Relaxed structures: PtSnWSe6

Hydrostatic pressure was applied to PtSnWSe6. The atoms and the lattice relaxed at each pressure.

PtSnWSe6 (P3m1), at 0.5 GPa, relaxed in rev-vdW-DF2 (VASP):
{"group": "P3m1", "cell": {"a": 3.67, "c": 17.392}, "sites": [["Pt", "1a", 0, 0, 0.0059], ["Se", "1b", "1/3", "2/3", 0.0834], ["Se", "1b", "1/3", "2/3", 0.4114], ["Se", "1b", "1/3", "2/3", 0.7657], ["Se", "1c", "2/3", "1/3", 0.2372], ["Se", "1c", "2/3", "1/3", 0.5743], ["Se", "1c", "2/3", "1/3", 0.9279], ["Sn", "1a", 0, 0, 0.6699], ["W", "1a", 0, 0, 0.3242]]}

PtSnWSe6 (P3m1), at 1 GPa, relaxed in rev-vdW-DF2 (VASP):
{"group": "P3m1", "cell": {"a": 3.665, "c": 17.219}, "sites": [["Pt", "1a", 0, 0, 0.0056], ["Se", "1b", "1/3", "2/3", 0.0839], ["Se", "1b", "1/3", "2/3", 0.4123], ["Se", "1b", "1/3", "2/3", 0.767], ["Se", "1c", "2/3", "1/3", 0.2363], ["Se", "1c", "2/3", "1/3", 0.5737], ["Se", "1c", "2/3", "1/3", 0.9269], ["Sn", "1a", 0, 0, 0.6702], ["W", "1a", 0, 0, 0.3242]]}

PtSnWSe6 (P3m1), at 2 GPa, relaxed in rev-vdW-DF2 (VASP):
{"group": "P3m1", "cell": {"a": 3.654, "c": 16.943}, "sites": [["Pt", "1a", 0, 0, 0.0052], ["Se", "1b", "1/3", "2/3", 0.0848], ["Se", "1b", "1/3", "2/3", 0.4138], ["Se", "1b", "1/3", "2/3", 0.7689], ["Se", "1c", "2/3", "1/3", 0.2349], ["Se", "1c", "2/3", "1/3", 0.5725], ["Se", "1c", "2/3", "1/3", 0.9251], ["Sn", "1a", 0, 0, 0.6705], ["W", "1a", 0, 0, 0.3243]]}
